Relaxed structures: In6P3As2Sb

One point defect at a time was put into In6P3As2Sb: P-on-As antisite (site 2 of 2); As interstitial; In interstitial. The perfect cell has 24 atoms. Its lattice was held, and the atoms relaxed.

In6P3As2Sb (P1), relaxed in PBEsol (VASP):
24
Lattice="0 8.5608 0 2.4762 -4.2804 -6.9952 -8.6453 -2.1402 -6.9876" pbc="T T T"
Sb -7.383 -4.281 -10.48
P -3.67 -2.139 -10.529
Sb -7.383 0 -10.48
P -3.67 2.141 -10.529
In -1.264 -2.141 -9.704
In -1.264 2.14 -9.704
In -4.75 -4.28 -9.579
In -4.75 0 -9.579
As -1.251 -2.14 -7.049
P 2.467 0.001 -6.982
As -1.251 2.14 -7.049
P 2.467 4.281 -6.982
As -4.907 0 -6.943
As -4.907 4.28 -6.943
In 1.253 -2.14 -6.255
In 1.253 2.141 -6.255
In -6.225 2.14 -6.119
In -6.225 6.42 -6.119
In -2.424 -0.001 -6.03
In -2.424 4.28 -6.03
P -2.521 0 -3.467
P -2.521 4.281 -3.467
In -0.161 -0.001 -2.511
In -0.161 4.28 -2.511

A neutral P-on-As antisite (site 2 of 2) in In6P3As2Sb (P1), 24-atom cell, relaxed in PBEsol (VASP):
24
Lattice="0 8.5608 0 2.4762 -4.2804 -6.9952 -8.6453 -2.1402 -6.9876" pbc="T T T"
P -6.157 2.131 -13.969
P -3.673 -2.144 -10.526
Sb -7.381 -0.001 -10.479
P -3.672 2.146 -10.526
Sb -7.377 4.28 -10.471
In -1.266 -2.139 -9.697
In -1.266 2.139 -9.7
In -4.743 0.001 -9.576
In -4.756 4.281 -9.527
As -1.243 -2.15 -7.04
P 2.474 0.01 -6.992
As -1.264 2.15 -7.047
As -4.906 0 -6.938
P -4.915 4.28 -6.945
In 1.278 -2.144 -6.25
In 1.247 2.145 -6.255
In -6.199 2.179 -6.133
In -2.49 4.282 -6.059
In -6.19 6.381 -6.129
In -2.419 -0.004 -6.033
P -2.523 0.001 -3.467
P -2.537 4.281 -3.487
In -0.163 -0.001 -2.512
In -0.173 4.279 -2.528

A neutral As interstitial in In6P3As2Sb (P1), 24-atom cell, relaxed in PBEsol (VASP):
25
Lattice="0 8.5608 0 2.4762 -4.2804 -6.9952 -8.6453 -2.1402 -6.9876" pbc="T T T"
P -6.153 -2.208 -13.299
P -3.745 2.237 -10.614
P -3.731 -2.075 -10.247
In -1.352 2.257 -9.751
In -1.285 -2.119 -9.623
In -4.946 0.157 -9.638
In -4.857 4.282 -9.572
As -7.939 0.661 -8.005
In 1.558 2.204 -7.186
As -1.154 2.219 -7.128
As -1.214 -2.062 -6.983
As -4.905 0.205 -6.979
As -4.994 4.349 -6.947
In -6.197 -1.975 -6.199
In -2.487 4.33 -6.192
In -2.425 0.113 -6.116
In 1.11 -2.235 -5.797
In -6.124 2.261 -5.785
Sb 1.395 2.157 -4.284
P -2.823 4.323 -3.652
P -2.562 0.093 -3.553
In -0.463 3.856 -3.089
Sb 1.009 6.242 -2.983
In -0.108 0.225 -2.908
P 0.091 0.467 -0.289

A neutral In interstitial in In6P3As2Sb (P1), 24-atom cell, relaxed in PBEsol (VASP):
25
Lattice="0 8.5608 0 2.4762 -4.2804 -6.9952 -8.6453 -2.1402 -6.9876" pbc="T T T"
P -6.165 2.134 -13.938
Sb -7.367 -4.222 -10.546
Sb -7.38 -0.072 -10.537
P -3.739 2.144 -10.501
P -3.443 -2.151 -10.41
In -1.335 2.186 -9.697
In -4.671 -4.137 -9.588
In -1.05 -2.183 -9.626
In -4.645 -0.146 -9.554
In -6.266 2.133 -8.755
As -1.264 2.141 -7.059
As -1.236 -2.141 -7.021
As -4.917 0.007 -6.873
As -4.951 4.291 -6.921
In 1.275 -2.123 -6.316
In 1.252 2.12 -6.325
In -2.454 4.285 -6.103
In -6.218 6.432 -6.069
In -2.407 0.004 -6.031
In -6.255 2.159 -5.879
P -2.725 4.315 -3.577
P -2.481 -0.048 -3.479
In -0.391 4.297 -2.745
In -0.161 -0.019 -2.461
P 0.005 4.277 -0.093
